Relaxed structures: RhPdBi4

In RhPdBi4, one Bi atom in 16 was replaced by Cd or Pb. All runs used one cell of 24 atoms, in which the atoms and the lattice relaxed.

Cd substituting for Bi in RhPdBi4 (P4/mmm), 1 in 16, relaxed in r2SCAN:
24
Lattice="0 9.5539 0 -9.4177 0 0 4.7088 4.7769 6.7479" pbc="T T T"
Bi -4.709 2.388 1.631
Cd 0 2.388 1.635
Bi -7.114 4.722 1.649
Bi -2.304 4.722 1.649
Bi -4.709 7.165 1.643
Bi 0 7.165 1.639
Bi -7.114 9.608 1.649
Bi -2.304 9.608 1.649
Pd -2.323 2.388 3.365
Pd 2.323 2.388 3.365
Pd -2.358 7.165 3.379
Pd 2.358 7.165 3.379
Bi -2.35 4.782 5.092
Bi 2.35 4.782 5.092
Bi 0 7.165 5.116
Bi -2.35 9.549 5.092
Bi 2.35 9.549 5.092
Bi -4.709 11.942 5.113
Bi 0 11.942 5.068
Bi -4.709 7.165 5.214
Rh 0 4.792 6.747
Rh 0 9.539 6.747
Rh -4.709 9.585 6.732
Rh -4.709 14.3 6.732

Cd substituting for Bi in RhPdBi4 (P4/mmm), 1 in 16, relaxed in PBEsol:
24
Lattice="0 9.4629 0 -9.3634 0 0 4.6817 4.7315 6.6824" pbc="T T T"
Bi -4.682 2.366 1.625
Cd 0 2.366 1.632
Bi -7.071 4.679 1.636
Bi -2.292 4.679 1.636
Bi -4.682 7.097 1.634
Bi 0 7.097 1.633
Bi -7.071 9.515 1.636
Bi -2.292 9.515 1.636
Pd -2.319 2.366 3.336
Pd 2.319 2.366 3.336
Pd -7.02 7.097 3.344
Pd -2.344 7.097 3.344
Bi -2.337 4.737 5.039
Bi 2.337 4.737 5.039
Bi -2.337 9.458 5.039
Bi 2.337 9.458 5.039
Bi 0 11.829 5.008
Bi 0 7.097 5.058
Bi -4.682 11.829 5.051
Bi -4.682 7.097 5.151
Rh 0 4.742 6.68
Rh -4.682 9.487 6.669
Rh 0 9.452 6.68
Rh -4.682 14.17 6.669

Cd substituting for Bi in RhPdBi4 (P4/mmm), 1 in 16, relaxed in HSE06:
24
Lattice="0 9.5141 0 -9.3636 0 0 4.6818 4.7571 6.7298" pbc="T T T"
Bi -4.682 2.379 1.616
Cd 0 2.379 1.623
Bi -7.069 4.705 1.64
Bi -2.295 4.705 1.64
Bi -4.682 7.136 1.629
Bi 0 7.136 1.62
Bi -7.069 9.566 1.64
Bi -2.295 9.566 1.64
Pd -2.315 2.379 3.364
Pd 2.315 2.379 3.364
Pd -7.017 7.136 3.369
Pd -2.346 7.136 3.369
Bi -2.339 4.763 5.086
Bi 2.339 4.763 5.086
Bi 0 7.136 5.107
Bi -2.339 9.508 5.086
Bi 2.339 9.508 5.086
Bi -4.682 11.893 5.103
Bi 0 11.893 5.069
Bi -4.682 7.136 5.204
Rh 0 4.774 6.728
Rh -4.682 9.549 6.71
Rh 0 9.497 6.728
Rh -4.682 14.236 6.71

Pb substituting for Bi in RhPdBi4 (P4/mmm), 1 in 16, relaxed in r2SCAN:
24
Lattice="0 9.5381 0 -9.4916 0 0 4.7458 4.7691 6.7757" pbc="T T T"
Bi -4.746 2.385 1.64
Bi -7.126 4.762 1.649
Bi -2.366 4.762 1.649
Bi 0 7.154 1.649
Bi -7.126 9.545 1.649
Bi -2.366 9.545 1.649
Pb 0 2.385 1.66
Bi -4.746 7.154 1.653
Pd -7.114 7.154 3.388
Pd -2.377 7.154 3.388
Pd -7.11 11.923 3.397
Pd -2.382 11.923 3.397
Bi -2.37 4.772 5.124
Bi 2.37 4.772 5.124
Bi -4.746 7.154 5.147
Bi 0 7.154 5.13
Bi -2.37 9.536 5.124
Bi 2.37 9.536 5.124
Bi -4.746 11.923 5.13
Bi 0 11.923 5.123
Rh 0 4.77 6.774
Rh 0 9.537 6.774
Rh -4.746 9.565 6.76
Rh -4.746 14.28 6.76

Pb substituting for Bi in RhPdBi4 (P4/mmm), 1 in 16, relaxed in PBEsol:
24
Lattice="0 9.4542 0 -9.4255 0 0 4.7127 4.7271 6.709" pbc="T T T"
Bi -4.713 2.364 1.633
Pb 0 2.364 1.649
Bi -7.077 4.72 1.639
Bi -2.349 4.72 1.639
Bi -4.713 7.091 1.642
Bi 0 7.091 1.641
Bi -7.077 9.462 1.639
Bi -2.349 9.462 1.639
Pd -7.065 7.091 3.353
Pd -2.361 7.091 3.353
Pd -7.06 11.818 3.363
Pd -2.365 11.818 3.363
Bi -2.354 4.73 5.068
Bi 2.354 4.73 5.068
Bi -4.713 7.091 5.088
Bi 0 7.091 5.07
Bi -2.354 9.451 5.068
Bi 2.354 9.451 5.068
Bi -4.713 11.818 5.07
Bi 0 11.818 5.063
Rh 0 4.727 6.708
Rh -4.713 9.477 6.696
Rh 0 9.454 6.708
Rh -4.713 14.158 6.696

Pb substituting for Bi in RhPdBi4 (P4/mmm), 1 in 16, relaxed in HSE06:
24
Lattice="0 9.4896 0 -9.4373 0 0 4.7187 4.7448 6.7588" pbc="T T T"
Bi -4.719 2.372 1.628
Pb 0 2.372 1.649
Bi -7.084 4.739 1.639
Bi -2.353 4.739 1.639
Bi -4.719 7.117 1.643
Bi 0 7.117 1.634
Bi -7.084 9.495 1.639
Bi -2.353 9.495 1.639
Pd -7.074 7.117 3.379
Pd -2.363 7.117 3.379
Pd -7.069 11.862 3.389
Pd -2.368 11.862 3.389
Bi -2.357 4.747 5.118
Bi 2.357 4.747 5.118
Bi -4.719 7.117 5.14
Bi 0 7.117 5.124
Bi -2.357 9.487 5.118
Bi 2.357 9.487 5.118
Bi -4.719 11.862 5.122
Bi 0 11.862 5.12
Rh -4.719 9.516 6.742
Rh -4.719 14.208 6.742
Rh 0 4.746 6.757
Rh 0 9.488 6.757
